MnIrBr6 (R-3)

This crystal was derived from MnPtF6 (R-3) by replacing F by Br, then replacing Pt by Ir.

r2SCAN: meta-GGA DFT (our DFT code), gave the structure
HSE06: hybrid DFT (our DFT code), relaxed for itself
PBEsol: plane-wave DFT (our DFT code), relaxed for itself

Computing times, on virtual CPUs of a shared AMD EPYC server
Method | k-points | One run
r2SCAN (our DFT code) | 6×6×6 | 2.5 min on 2 CPUs
PBEsol (our DFT code) | 6×6×6 | 73 s on 2 CPUs
MS1 (VASP) | 6×6×6 | not given
r2SCAN+rVV10 (our DFT code) | 6×6×6 | 98 s on 2 CPUs
HSE06 (our DFT code) | 6×6×6 | 92 s on 16 CPUs
HISS (our DFT code) | 6×6×6 | 1.7 min on 16 CPUs
PBEsol+DMFT (w2dynamics) | 6×6×6 | not given
One run is the wall time to compute the 16-atom cell from scratch, at fixed geometry with those k-points, plus any analysis of its bands, orbitals and charges, which differs between methods. DMFT's k-points and times are for primitive cells, which can have fewer atoms, and one run covers its bands and all the iterations of its loop.

r2SCAN tends to overstate a metal's moments. The formation energy's elemental references include the Br2 molecule and antiferromagnetic fcc Mn. HSE06 tends to make a metal's bands too wide and its moments too large, so a GGA is often nearer to measurement. The density of states is a broadened average over interpolated bands, and can be 20% or more from the value at the Fermi level itself. Bulk MnIrBr6 was computed with one antiparallel order, which can lower its symmetry. At its relaxed geometry under PBEsol, the parallel order ends within 15 meV per magnetic atom, so the true order is left open.

The crystal is trigonal (R-3). Its 16-atom cell in POSCAR format:
MnIrBr6
1.0
-3.2059 0 -5.5528
6.4118 0 0
3.2059 -11.567 1.8509
Br Mn Ir
12 2 2
Direct
0.2029 0.4677 0.628
0.2971 0.0323 0.872
0.8927 0.7971 0.628
0.6073 0.7029 0.872
0.5323 0.1073 0.628
0.9677 0.3927 0.872
0.7029 0.9677 0.128
0.7971 0.5323 0.372
0.3927 0.2971 0.128
0.1073 0.2029 0.372
0.0323 0.6073 0.128
0.4677 0.8927 0.372
0 0 0
0.5 0.5 0.5
0.25 0.75 0.75
0.75 0.25 0.25

At 0 K, r2SCAN finds no imaginary vibration at the zone centre.

Method | Formation energy (eV/atom) | Spin moment per atom (μB) | Volume per atom (Å³) | Density of states within 0.4 eV of E_F (states/eV per atom)
r2SCAN | −0.715 | 0.00 | 25.74 | 0.67
HSE06 | n/a | 0.12 | n/a | 0.26
PBEsol | −0.522 | 0.00 | 23.91 | 0.57

It has no band gap in r2SCAN, and the states at the Fermi level are mainly Br p and Ir d. It has none in HSE06 either. Dynamical mean-field theory (PBEsol+DMFT in w2dynamics; U = 6.8 eV and J = 0.76 eV on Mn d; a static U of 3 eV on Br p) describes the paramagnet at 600 K. Such results depend on U and J, and some true Mott insulators stay metals. The paramagnet is a metal whose carriers scatter off the localised d electrons of Mn, so no mass enhancement is given. It has unscreened d moments of up to 4.8 μB.